Relaxed structures: Al2SiO5

In Al2SiO5, one Al atom in 8 (site 2 of 4) was replaced by Mg, Zn or Cd. All runs used one cell of 32 atoms, in which the atoms and the lattice relaxed.

Mg substituting for Al (site 2 of 4) in Al2SiO5 (P-1), 1 in 8, spin-polarized, relaxed in r2SCAN (VASP):
32
Lattice="5.6181 0.0008 -0.0269 1.3857 7.0202 0.0124 -0.0349 2.2348 7.5774" pbc="T T T"
O 3.405 2.15 0.403
Si 4.954 5.083 0.432
O 0.768 2.132 0.482
Al 4.865 0.966 0.617
O 5.025 6.593 1.018
O 1.964 6.569 1.135
O 4.928 4.038 1.714
O 2.057 4.124 2.065
Al 3.487 2.932 2.237
O 4.822 1.63 2.335
Al 0.683 2.78 2.283
Si 2.017 5.701 2.544
O 2.142 1.751 2.803
Mg 4.806 7.175 2.884
O 3.333 5.967 3.448
O 6.381 6.068 3.466
O 0.615 3.177 4.143
O 3.593 3.209 4.193
Al 2.139 2.056 4.641
O 4.752 7.589 4.874
Si 4.945 3.541 5.046
O 2.19 7.7 5.201
Al 3.468 6.314 5.33
Al 6.273 6.509 5.263
O 4.905 5.136 5.478
O 2.039 5.244 5.847
O 1.983 2.655 6.414
O 5.043 2.687 6.448
Al 2.116 8.284 6.955
Si 2.027 4.161 7.083
O 6.23 7.098 7.056
O 3.547 7.073 7.168

Mg substituting for Al (site 2 of 4) in Al2SiO5 (P-1), 1 in 8, spin-polarized, relaxed in PBEsol (VASP):
32
Lattice="5.6375 0.0034 -0.0287 1.3937 7.0397 0.0156 -0.0364 2.2446 7.6032" pbc="T T T"
O 3.419 2.163 0.404
Si 4.975 5.101 0.434
O 0.767 2.14 0.484
Al 4.882 0.971 0.62
O 5.041 6.62 1.019
O 1.972 6.593 1.142
O 4.946 4.054 1.724
O 2.06 4.135 2.066
Al 3.501 2.946 2.246
O 4.838 1.638 2.344
Al 0.685 2.788 2.292
Si 2.024 5.719 2.56
O 2.15 1.761 2.812
Mg 4.816 7.194 2.894
O 3.347 5.981 3.463
O 6.396 6.087 3.481
O 0.625 3.187 4.158
O 3.607 3.224 4.208
Al 2.156 2.06 4.657
O 4.771 7.616 4.892
Si 4.967 3.556 5.064
O 2.197 7.727 5.22
Al 3.481 6.333 5.338
Al 6.292 6.539 5.278
O 4.927 5.156 5.504
O 2.043 5.263 5.862
O 1.993 2.662 6.437
O 5.063 2.694 6.471
Al 2.127 8.309 6.984
Si 2.031 4.177 7.108
O 6.26 7.119 7.082
O 3.558 7.09 7.193

Zn substituting for Al (site 2 of 4) in Al2SiO5 (P-1), 1 in 8, spin-polarized, relaxed in r2SCAN (VASP):
32
Lattice="5.6334 -0.0087 -0.0121 1.3775 7.0369 -0.0102 -0.0189 2.2125 7.5352" pbc="T T T"
O 3.409 2.15 0.4
Si 4.958 5.079 0.438
O 0.764 2.14 0.474
Al 4.873 0.977 0.625
O 5.014 6.608 1.017
O 1.963 6.581 1.107
O 4.933 4.037 1.707
O 2.068 4.121 2.036
Al 3.498 2.923 2.229
O 4.833 1.628 2.337
Al 0.681 2.795 2.257
Si 2.037 5.704 2.495
O 2.149 1.747 2.795
Zn 4.829 7.137 2.865
O 3.347 5.954 3.425
O 6.416 6.038 3.452
O 0.608 3.181 4.116
O 3.597 3.196 4.188
Al 2.105 2.09 4.602
O 4.788 7.576 4.811
Si 4.949 3.53 5.032
Al 6.33 6.438 5.245
O 2.213 7.687 5.15
Al 3.476 6.284 5.296
O 4.925 5.127 5.459
O 2.053 5.224 5.812
O 1.995 2.635 6.378
O 5.06 2.658 6.424
Al 2.128 8.29 6.891
O 6.242 7.098 7.001
Si 2.047 4.139 7.052
O 3.587 7.08 7.09

Zn substituting for Al (site 2 of 4) in Al2SiO5 (P-1), 1 in 8, spin-polarized, relaxed in PBEsol (VASP):
32
Lattice="5.6496 -0.0016 -0.0153 1.3905 7.0538 -0.0049 -0.0203 2.2237 7.5654" pbc="T T T"
O 3.423 2.165 0.402
Si 4.979 5.098 0.441
O 0.765 2.149 0.478
Al 4.888 0.986 0.626
O 5.027 6.636 1.021
O 1.971 6.606 1.114
O 4.955 4.055 1.721
O 2.074 4.131 2.039
Al 3.513 2.937 2.238
O 4.853 1.639 2.344
Al 0.688 2.802 2.27
Si 2.042 5.721 2.508
O 2.161 1.755 2.804
Zn 4.842 7.162 2.879
O 3.357 5.968 3.44
O 6.429 6.062 3.464
O 0.625 3.189 4.133
O 3.614 3.211 4.2
Al 2.133 2.086 4.627
O 4.801 7.602 4.836
Si 4.974 3.547 5.05
O 2.221 7.712 5.174
Al 3.491 6.308 5.316
Al 6.341 6.481 5.264
O 4.945 5.149 5.484
O 2.058 5.246 5.831
O 2.007 2.644 6.406
O 5.078 2.671 6.45
Al 2.141 8.315 6.924
O 6.271 7.124 7.035
Si 2.053 4.158 7.078
O 3.596 7.098 7.127

Cd substituting for Al (site 2 of 4) in Al2SiO5 (P-1), 1 in 8, spin-polarized, relaxed in r2SCAN (VASP):
32
Lattice="5.6996 -0.0137 -0.0359 1.3876 7.0968 -0.0198 -0.053 2.2278 7.5986" pbc="T T T"
O 3.431 2.16 0.398
Si 5.034 5.11 0.361
O 0.782 2.159 0.469
Al 4.946 1.025 0.572
O 5.136 6.664 0.819
O 2.008 6.613 1.137
O 4.981 4.115 1.674
O 2.072 4.148 2.022
Al 3.53 2.975 2.229
O 4.907 1.711 2.284
Al 0.673 2.86 2.262
Si 2.029 5.714 2.526
O 2.126 1.842 2.831
Cd 4.816 7.172 2.807
O 3.283 5.898 3.529
O 6.503 6.022 3.495
O 0.58 3.223 4.152
O 3.632 3.195 4.216
Al 2.082 2.134 4.649
O 4.795 7.626 4.916
Si 4.987 3.555 5.053
O 2.209 7.746 5.199
Al 6.384 6.458 5.278
Al 3.471 6.32 5.356
O 4.949 5.156 5.488
O 2.046 5.26 5.88
O 1.976 2.662 6.428
O 5.124 2.688 6.448
Al 2.123 8.352 6.949
O 6.304 7.121 7.02
Si 2.032 4.168 7.11
O 3.597 7.121 7.127

Cd substituting for Al (site 2 of 4) in Al2SiO5 (P-1), 1 in 8, spin-polarized, relaxed in PBEsol (VASP):
32
Lattice="5.7102 -0.0034 -0.0379 1.403 7.1103 -0.013 -0.0514 2.2389 7.6265" pbc="T T T"
O 3.445 2.177 0.401
Si 5.05 5.128 0.368
O 0.785 2.167 0.475
Al 4.959 1.037 0.576
O 5.144 6.693 0.831
O 2.014 6.637 1.142
O 4.999 4.132 1.692
O 2.08 4.157 2.023
Al 3.545 2.988 2.238
O 4.923 1.719 2.296
Al 0.681 2.866 2.274
Si 2.036 5.73 2.532
O 2.142 1.848 2.839
Cd 4.834 7.192 2.825
O 3.294 5.914 3.542
O 6.515 6.046 3.508
O 0.602 3.228 4.166
O 3.649 3.21 4.228
Al 2.117 2.126 4.674
O 4.806 7.652 4.936
Si 5.011 3.574 5.07
O 2.218 7.769 5.223
Al 6.391 6.505 5.299
Al 3.488 6.346 5.378
O 4.969 5.181 5.512
O 2.053 5.281 5.897
O 1.988 2.671 6.455
O 5.137 2.703 6.475
Al 2.137 8.376 6.979
Si 2.042 4.187 7.133
O 6.33 7.151 7.056
O 3.604 7.14 7.166
